Relaxed structures: Ba2MgIrO6

In Ba2MgIrO6, one Mg atom in 4 was replaced by Li or Sr. All runs used one cell of 40 atoms, in which the atoms and the lattice relaxed.

Ba2MgIrO6 (Fm-3m), spin-polarized, not the ground state, relaxed in PBEsol (Quantum ESPRESSO):
{"group": "Fm-3m", "cell": {"a": 8.052}, "sites": [["Ba", "8c", 0.25, 0.25, 0.25], ["Ir", "4b", 0, 0, 0.5], ["Mg", "4a", 0, 0, 0], ["O", "24e", 0, 0, 0.2591]]}

Li substituting for Mg in Ba2MgIrO6 (Fm-3m), 1 in 4, spin-polarized, not the ground state, relaxed in PBEsol (Quantum ESPRESSO) (doubtful):
{"group": "Pm-3m", "cell": {"a": 8.051}, "sites": [["Ba", "8g", 0.2478, 0.2478, 0.2478], ["Ir", "1b", 0.5, 0.5, 0.5], ["Ir", "3d", 0, 0, 0.5], ["Li", "1a", 0, 0, 0], ["Mg", "3c", 0, 0.5, 0.5], ["O", "6e", 0, 0, 0.2634], ["O", "6f", 0.2596, 0.5, 0.5], ["O", "12h", 0, 0.2412, 0.5]]}

Sr substituting for Mg in Ba2MgIrO6 (Fm-3m), 1 in 4, spin-polarized, not the ground state, relaxed in PBEsol (Quantum ESPRESSO):
{"group": "Pm-3m", "cell": {"a": 8.173}, "sites": [["Ba", "8g", 0.2545, 0.2545, 0.2545], ["Ir", "1b", 0.5, 0.5, 0.5], ["Ir", "3d", 0, 0, 0.5], ["Mg", "3c", 0, 0.5, 0.5], ["O", "6e", 0, 0, 0.2729], ["O", "6f", 0.2597, 0.5, 0.5], ["O", "12h", 0, 0.2401, 0.5], ["Sr", "1a", 0, 0, 0]]}
